Relaxed structures: In3GaN4

The amount of Sn in In3GaN4 was varied, by putting it in place of one In atom (site 2 of 2) in cells of 32 and 16 atoms. In each cell the atoms and the lattice relaxed.

In3GaN4 (I-42m), relaxed in r2SCAN+D3(BJ)-ATM+SOC (our DFT code):
{"group": "I-42m", "cell": {"a": 4.866, "c": 9.683}, "sites": [["Ga", "2b", 0, 0, 0.5], ["In", "2a", 0, 0, 0], ["In", "4d", 0, 0.5, 0.25], ["N", "8i", 0.2319, 0.2319, 0.6173]]}

Sn substituting for In (site 2 of 2) in In3GaN4 (I-42m), 8.33% Sn, relaxed in r2SCAN (our DFT code):
{"group": "I-4m2", "cell": {"a": 6.896, "c": 19.515}, "sites": [["Ga", "4e", 0, 0, 0.2505], ["Ga", "4f", 0, 0.5, 0.5019], ["In", "2b", 0, 0, 0.5], ["In", "2c", 0, 0.5, 0.25], ["In", "2d", 0, 0.5, 0.75], ["In", "16j", 0.249, 0.2507, 0.6255], ["N", "8i", 0, 0.2312, 0.8083], ["N", "8i", 0, 0.2329, 0.3092], ["N", "8i", 0, 0.2618, 0.0568], ["N", "8i", 0, 0.2678, 0.5588], ["Sn", "2a", 0, 0, 0]]}

Sn substituting for In (site 2 of 2) in In3GaN4 (I-42m), 8.33% Sn, relaxed in PBEsol (our DFT code):
{"group": "I-4m2", "cell": {"a": 6.883, "c": 19.476}, "sites": [["Ga", "4e", 0, 0, 0.2505], ["Ga", "4f", 0, 0.5, 0.5018], ["In", "2b", 0, 0, 0.5], ["In", "2c", 0, 0.5, 0.25], ["In", "2d", 0, 0.5, 0.75], ["In", "16j", 0.249, 0.2507, 0.6256], ["N", "8i", 0, 0.2315, 0.8084], ["N", "8i", 0, 0.2332, 0.3092], ["N", "8i", 0, 0.2621, 0.057], ["N", "8i", 0, 0.2674, 0.5589], ["Sn", "2a", 0, 0, 0]]}

Sn substituting for In (site 2 of 2) in In3GaN4 (I-42m), 8.33% Sn, relaxed in vdW-DF3-opt1 (Quantum ESPRESSO):
{"group": "I-4m2", "cell": {"a": 6.897, "c": 19.517}, "sites": [["Ga", "4e", 0, 0, 0.2505], ["Ga", "4f", 0, 0.5, 0.5018], ["In", "2b", 0, 0, 0.5], ["In", "2c", 0, 0.5, 0.25], ["In", "2d", 0, 0.5, 0.75], ["In", "16j", 0.249, 0.2507, 0.6256], ["N", "8i", 0, 0.2314, 0.8084], ["N", "8i", 0, 0.2331, 0.3092], ["N", "8i", 0, 0.2622, 0.057], ["N", "8i", 0, 0.2675, 0.5589], ["Sn", "2a", 0, 0, 0]]}

Sn substituting for In (site 2 of 2) in In3GaN4 (I-42m), 8.33% Sn, relaxed in r2SCAN+D3(BJ)-ATM+SOC (our DFT code):
{"group": "I-4m2", "cell": {"a": 6.879, "c": 19.467}, "sites": [["Ga", "4e", 0, 0, 0.2505], ["Ga", "4f", 0, 0.5, 0.5018], ["In", "2b", 0, 0, 0.5], ["In", "2c", 0, 0.5, 0.25], ["In", "2d", 0, 0.5, 0.75], ["In", "16j", 0.249, 0.2507, 0.6255], ["N", "8i", 0, 0.2312, 0.8083], ["N", "8i", 0, 0.2329, 0.3092], ["N", "8i", 0, 0.2619, 0.0568], ["N", "8i", 0, 0.2678, 0.5588], ["Sn", "2a", 0, 0, 0]]}

Sn substituting for In (site 2 of 2) in In3GaN4 (I-42m), 16.7% Sn, relaxed in r2SCAN (our DFT code):
16
Lattice="-2.4395 2.4395 4.8984 2.4395 -2.4395 4.8984 4.878 4.878 0" pbc="T T T"
Sn 0 0 0.007
N 1.282 1.282 1.12
N 3.596 3.596 1.12
N 3.743 1.135 3.739
N 1.135 3.743 3.739
N 1.158 -1.158 3.787
N -1.158 1.158 3.787
Ga 0 0 4.933
In 2.439 2.439 4.895
N 1.134 1.134 6.049
N 3.744 3.744 6.049
In 2.434 0.006 7.347
In 0.006 2.434 7.347
In 4.872 2.444 7.347
In 2.444 4.872 7.347
Ga 2.439 2.439 9.759

Sn substituting for In (site 2 of 2) in In3GaN4 (I-42m), 16.7% Sn, relaxed in PBEsol (our DFT code):
16
Lattice="-2.435 2.435 4.8877 2.435 -2.435 4.8877 4.8693 4.8693 0" pbc="T T T"
Sn 0 0 0.008
N 1.281 1.281 1.122
N 3.588 3.588 1.122
N 3.735 1.135 3.73
N 1.135 3.735 3.73
N 1.155 -1.155 3.775
N -1.155 1.155 3.775
Ga 0 0 4.921
In 2.435 2.435 4.884
N 1.133 1.133 6.036
N 3.736 3.736 6.036
In 2.43 0.007 7.331
In 0.007 2.43 7.331
In 4.862 2.44 7.331
In 2.44 4.862 7.331
Ga 2.435 2.435 9.739

Sn substituting for In (site 2 of 2) in In3GaN4 (I-42m), 16.7% Sn, relaxed in vdW-DF3-opt1 (Quantum ESPRESSO):
16
Lattice="-2.4402 2.4402 4.8994 2.4402 -2.4402 4.8994 4.8799 4.8799 0" pbc="T T T"
Sn 0 0 0.007
N 1.284 1.284 1.125
N 3.596 3.596 1.125
N 3.743 1.136 3.74
N 1.136 3.743 3.74
N 1.157 -1.157 3.783
N -1.157 1.157 3.783
Ga 0 0 4.932
In 2.44 2.44 4.896
N 1.135 1.135 6.05
N 3.745 3.745 6.05
In 2.435 0.007 7.349
In 0.007 2.435 7.349
In 4.873 2.445 7.349
In 2.445 4.873 7.349
Ga 2.44 2.44 9.763

Sn substituting for In (site 2 of 2) in In3GaN4 (I-42m), 16.7% Sn, relaxed in r2SCAN+D3(BJ)-ATM+SOC (our DFT code):
16
Lattice="-2.4332 2.4332 4.8868 2.4332 -2.4332 4.8868 4.8657 4.8657 0" pbc="T T T"
Sn 0 0 0.007
N 1.279 1.279 1.117
N 3.586 3.586 1.117
N 3.733 1.132 3.73
N 1.132 3.733 3.73
N 1.154 -1.154 3.778
N -1.154 1.154 3.778
Ga 0 0 4.921
In 2.433 2.433 4.884
N 1.131 1.131 6.035
N 3.735 3.735 6.035
In 2.428 0.006 7.33
In 0.006 2.428 7.33
In 4.86 2.437 7.33
In 2.437 4.86 7.33
Ga 2.433 2.433 9.737

Sn substituting for In (site 2 of 2) in In3GaN4 (I-42m), 16.7% Sn, relaxed in HSE06 (our DFT code):
16
Lattice="-2.4342 2.4342 4.8879 2.4342 -2.4342 4.8879 4.8691 4.8691 0" pbc="T T T"
Sn 0 0 0.011
N 1.275 1.275 1.121
N 3.594 3.594 1.121
N 3.732 1.137 3.725
N 1.137 3.732 3.725
N 1.162 -1.162 3.778
N -1.162 1.162 3.778
Ga 0 0 4.924
In 2.435 2.435 4.883
N 1.136 1.136 6.039
N 3.733 3.733 6.039
In 2.429 0.006 7.331
In 0.006 2.429 7.331
In 4.863 2.44 7.331
In 2.44 4.863 7.331
Ga 2.435 2.435 9.736
